La2Rh3Zn (P63/mmc)

The starting structure is a calculated one from the Alexandria database (agm005684747).

Method
We optimised the atoms and lattice with plane-wave r2SCAN in our DFT code, keeping the symmetry. We then ran the hybrid HSE06 (our DFT code) on the result. For comparison we relaxed it with PBEsol (our DFT code) and the machine-learned potential PET-OMat-S.

Computing times, on virtual CPUs of a shared AMD EPYC server
Method | k-points | One run
r2SCAN (our DFT code) | 7×7×4 | 60 s on 1 CPU
r2SCAN (VASP) | 7×7×4 | not given
PBEsol (our DFT code) | 7×7×4 | 33 s on 1 CPU
r2SCAN+SOC (our DFT code) | 7×7×4 | 87 s on 2 CPUs
v2-sregTM (VASP) | 7×7×4 | not given
HSE06 (our DFT code) | 7×7×4 | 43 s on 8 CPUs
PET-OMat-S | n/a | under 1 s on 1 CPU
One run is the wall time to compute the 12-atom cell from scratch, at fixed geometry with those k-points, plus any analysis of its bands, orbitals and charges, which differs between methods.

HSE06 tends to make a metal's bands too wide and its moments too large, so a GGA is often nearer to measurement. The density of states is a broadened average over interpolated bands, and can be 20% or more from the value at the Fermi level itself.

Properties
Formation energy (eV/atom): r2SCAN gives −0.696, PBEsol gives −0.635, PET-OMat-S gives −0.650
Volume per atom (Å³): r2SCAN gives 18.95, PBEsol gives 18.34, PET-OMat-S gives 19.31
Bulk modulus (GPa): PET-OMat-S gives 106
Density of states within 0.4 eV of E_F (states/eV per atom): r2SCAN gives 0.56, HSE06 gives 0.46, PBEsol gives 0.62
Highest phonon at Γ (cm⁻¹): PBEsol gives 244, PET-OMat-S gives 224

It has no band gap in r2SCAN, and the states at the Fermi level are mainly Rh d and La d. It has none in HSE06 either.

Stability
At 0 K, PBEsol finds almost no stiffness against one strain.

Structure
The crystal is hexagonal (P63/mmc). Its primitive cell in fractional coordinates:
a, b, c = 5.65, 5.65, 8.226 Å; α, β, γ = 90°, 90°, 120°
Zn 0 0 0
Zn 0 0 0.5
Rh 0.8356 0.6712 0.25
Rh 0.1644 0.3288 0.75
Rh 0.1644 0.8356 0.75
Rh 0.8356 0.1644 0.25
Rh 0.3288 0.1644 0.25
Rh 0.6712 0.8356 0.75
La 0.3333 0.6667 0.0588
La 0.6667 0.3333 0.9412
La 0.6667 0.3333 0.5588
La 0.3333 0.6667 0.4412